Computed properties of Ba4SiI4 (C2/m)

This crystal was modelled from Ba4SiCl4 (C2/m) by replacing Cl by I.

Structure relaxed by PBEsol in the program VASP. Also run on that structure: the hybrid HSE06 (VASP) and r2SCAN (VASP). Relaxed separately: the machine-learned potential PET-MAD-S 1.6.

Computing times, on virtual CPUs of a shared Intel Xeon server
Method | k-points | One run
PBEsol (VASP) | 5×5×5 | 4.3 min on 8 CPUs
r2SCAN (VASP) | 5×5×5 | 11 min on 6 CPUs
LMBJ (VASP) | 5×5×5 | 16 min on 2 CPUs
HSE06 (VASP) | 3×3×3 | 9.6 min on 16 CPUs
PET-MAD-S 1.6 | n/a | under 1 s on 1 CPU
One run is the wall time to compute the 9-atom cell from scratch, at fixed geometry with those k-points, plus any analysis of its bands, orbitals and charges, which differs between methods.

Spin-orbit coupling is left out of the properties listed below, though the crystal holds I. The formation energy's elemental references include the I2 molecule.

The crystal is monoclinic (C2/m). Its primitive cell in extended XYZ format, in Å:
9
Lattice="0 -4.8797 0 -8.3121 2.4399 -0.2937 -2.2101 2.4399 -10.3539" pbc="T T T"
Si 0 0 0
I -3.79 -2.44 -2.076
I -6.732 2.44 -8.572
I -7.691 0 -4.536
I -2.832 0 -6.111
Ba -9.126 0 -7.788
Ba -1.396 0 -2.859
Ba -4.145 0 -9.379
Ba -6.377 0 -1.268

At 0 K, PET-MAD-S 1.6 finds no imaginary vibration in a supercell of 36 atoms.

Property | Method and value
Band gap (eV) | PBEsol gives 0.29, HSE06 gives 0.80, r2SCAN gives 0.49
Formation energy (eV/atom) | PBEsol gives −1.502, PET-MAD-S 1.6 gives −1.719
Volume per atom (Å³) | PBEsol gives 46.31, PET-MAD-S 1.6 gives 48.42
Bulk modulus (GPa) | PET-MAD-S 1.6 gives 10

The PBEsol gap is so narrow that the bands may be crossed or inverted.